Trigonal SmSeF from first principles

This crystal was built from SmOF (R-3m) by replacing O by Se.

The geometry is from PBEsol (VASP, 520 eV cutoff) under symmetry constraints. Single-point runs followed with r2SCAN (VASP). Values from the machine-learned potential SevenNet-0 follow a separate relaxation.

Computing times, on virtual CPUs of a shared Intel Xeon server
Method | k-points | One run
PBEsol (VASP) | 11×11×11 | 8.5 min on 16 CPUs
r2SCAN (VASP) | 11×11×11 | 26 min on 12 CPUs
SevenNet-0 | n/a | under 1 s on 1 CPU
One run is the wall time to compute the 6-atom cell from scratch, at fixed geometry with those k-points, plus any analysis of its bands, orbitals and charges, which differs between methods.

A machine-learned potential finds that this structure, once disturbed, distorts and gains at least 133 meV per atom. PBEsol: Without U the 4f levels lie too near the Fermi level. r2SCAN: Without U the 4f levels lie too near the Fermi level. The density of states is a broadened average over interpolated bands, and can be 20% or more from the value at the Fermi level itself. The spins were started parallel, and another order may lie lower.

Property | PBEsol | SevenNet-0 | r2SCAN
Band gap (eV) | 0.00 | n/a | 0.25
Formation energy (eV/atom) | −2.488 | −2.703 | n/a
Spin moment per atom (μB) | 1.67 | n/a | 1.67
Volume per atom (Å³) | 22.11 | 23.06 | n/a
Density of states at E_F (states/eV per atom) | 2.64 | n/a | n/a

It has no band gap in PBEsol, and the states at the Fermi level are mainly Sm f. The hybrid HSE06 in the program VASP has no result, as it failed a test of convergence.

A sample of this composition has been made, with a cell that fits P4/nmm (quoted by Univ. Stuttgart thesis, ch. 3.5 (author and year not shown)).

At 0 K, SevenNet-0 finds it unstable against strain.

{"space_group": "R-3m (No. 166, hexagonal axes)", "abc_angstrom": [4.641, 4.641, 21.341], "angles": [90, 90, 120], "sites": [["Se", "6c", 0, 0, 0.1184], ["F", "6c", 0, 0, 0.3643], ["Sm", "6c", 0, 0, 0.2587]]}